Relaxed structures: Ta2WMoS8

The amount of Cl in Ta2WMoS8 was varied, by putting it in place of one S atom (next to 1 Mo and 2 Ta) in cells of 24 and 12 atoms. In each cell the atoms and the lattice relaxed.

Ta2WMoS8 (Pmm2), relaxed in LDA (SIESTA):
{"group": "Pmm2", "cell": {"a": 3.206, "b": 11.78, "c": 5.56}, "sites": [["Mo", "1c", 0.5, 0, 0.1648], ["S", "2g", 0, 0.1309, 0.3284], ["S", "2g", 0, 0.3691, 0.6719], ["S", "2h", 0.5, 0.1323, 0.8352], ["S", "2h", 0.5, 0.3672, 0.1645], ["Ta", "1a", 0, 0, 0.6666], ["Ta", "1b", 0, 0.5, 0.3322], ["W", "1d", 0.5, 0.5, 0.8365]]}

Cl substituting for S (next to 1 Mo and 2 Ta) in Ta2WMoS8 (Pmm2), 6.25% Cl, relaxed in r2SCAN+D3(BJ) (VASP):
24
Lattice="0 -6.4931 0 5.6367 -3.2465 0.0042 0.0089 0 12.2379" pbc="T T T"
S 4.722 -8.116 1.546
S 1.864 -6.485 1.524
S 1.864 -3.254 1.524
Cl 4.71 -4.87 1.618
S 3.785 -6.497 4.596
S 0.924 -4.87 4.56
S 3.785 -3.243 4.596
S 0.926 -1.623 4.568
W 4.723 -8.116 6.129
Ta 1.86 -6.487 6.128
W 4.715 -4.87 6.128
Ta 1.86 -3.253 6.128
S 3.785 -6.494 7.661
S 0.921 -4.87 7.693
S 3.785 -3.245 7.661
S 0.92 -1.623 7.685
S 4.71 -8.116 10.659
S 1.873 -6.507 10.684
S 4.725 -4.87 10.727
S 1.873 -3.233 10.684
Ta 3.756 -6.523 12.217
Mo 0.946 -4.87 12.214
Ta 3.756 -3.217 12.217
Mo 0.975 -1.623 12.233

Cl substituting for S (next to 1 Mo and 2 Ta) in Ta2WMoS8 (Pmm2), 6.25% Cl, relaxed in PBE+D3(BJ) (GPAW):
24
Lattice="0 -6.4488 0 5.6005 -3.2244 0.0047 0.0101 0 12.0044" pbc="T T T"
S 1.846 -6.441 1.54
S 1.846 -3.232 1.54
S 4.694 -8.061 1.564
Cl 4.683 -4.837 1.616
S 0.917 -4.837 4.432
S 0.922 -1.612 4.436
S 3.764 -6.453 4.463
S 3.764 -3.221 4.463
W 4.687 -8.061 6.016
Ta 1.858 -6.446 6.015
W 4.684 -4.837 6.013
Ta 1.858 -3.227 6.015
S 3.764 -6.448 7.567
S 0.914 -4.837 7.593
S 3.764 -3.225 7.567
S 0.913 -1.612 7.589
S 4.686 -8.061 10.408
S 1.857 -6.461 10.434
S 1.857 -3.213 10.434
S 4.699 -4.837 10.466
Ta 3.732 -6.477 11.984
Mo 0.939 -4.837 11.981
Ta 3.732 -3.196 11.984
Mo 0.966 -1.612 11.998

Cl substituting for S (next to 1 Mo and 2 Ta) in Ta2WMoS8 (Pmm2), 6.25% Cl, relaxed in LDA (SIESTA):
24
Lattice="0 -6.3927 0 5.5484 -3.1963 0.0042 0.0091 0 11.835" pbc="T T T"
S 1.829 -6.385 1.539
S 1.829 -3.204 1.539
S 4.642 -7.991 1.558
Cl 4.634 -4.794 1.596
S 3.728 -6.399 4.383
S 0.916 -4.794 4.352
S 3.728 -3.19 4.383
S 0.922 -1.598 4.364
W 4.65 -7.991 5.93
Ta 1.846 -6.384 5.928
W 4.638 -4.794 5.926
Ta 1.846 -3.205 5.928
S 3.729 -6.394 7.474
S 0.913 -4.794 7.501
S 3.729 -3.195 7.474
S 0.912 -1.598 7.489
S 4.633 -7.991 10.251
S 1.839 -6.404 10.272
S 4.646 -4.794 10.303
S 1.839 -3.185 10.272
Ta 3.692 -6.419 11.817
Mo 0.927 -4.794 11.815
Ta 3.692 -3.17 11.817
Mo 0.952 -1.598 11.83

Cl substituting for S (next to 1 Mo and 2 Ta) in Ta2WMoS8 (Pmm2), 12.5% Cl, relaxed in r2SCAN+D3(BJ) (VASP):
12
Lattice="0 -3.2346 0 -5.6205 0 -0.0048 -0.0103 0 -12.2993" pbc="T T T"
S -3.767 0 -10.769
Cl -0.932 -1.617 -10.688
S -4.705 -1.617 -7.712
S -1.853 0 -7.678
W -0.922 -1.617 -6.14
Ta -3.773 0 -6.142
S -4.709 -1.617 -4.581
S -1.855 0 -4.608
S -0.931 -1.617 -1.563
S -3.759 0 -1.584
Mo -4.654 -1.617 -0.018
Ta -1.914 0 -0.043

Cl substituting for S (next to 1 Mo and 2 Ta) in Ta2WMoS8 (Pmm2), 12.5% Cl, relaxed in PBE+D3(BJ) (GPAW):
12
Lattice="0 -3.2157 0 -5.587 0 -0.0049 -0.0106 0 -12.0686" pbc="T T T"
Cl -0.922 -1.608 -10.46
S -3.749 0 -10.529
S -4.678 -1.608 -7.608
S -1.843 0 -7.575
W -0.921 -1.608 -6.018
Ta -3.745 0 -6.02
S -1.843 0 -4.467
S -4.683 -1.608 -4.442
S -0.92 -1.608 -1.587
S -3.742 0 -1.598
Mo -4.633 -1.608 -0.023
Ta -1.895 0 -0.045

Cl substituting for S (next to 1 Mo and 2 Ta) in Ta2WMoS8 (Pmm2), 12.5% Cl, relaxed in LDA (SIESTA):
12
Lattice="0 -3.1888 0 -5.5357 0 -0.0043 -0.0094 0 -11.8881" pbc="T T T"
S -3.715 0 -10.35
Cl -0.92 -1.594 -10.298
S -4.626 -1.594 -7.507
S -1.825 0 -7.479
W -0.908 -1.594 -5.93
Ta -3.704 0 -5.931
S -4.631 -1.594 -4.364
S -1.824 0 -4.386
S -0.922 -1.594 -1.575
S -3.708 0 -1.588
Mo -4.597 -1.594 -0.019
Ta -1.881 0 -0.039
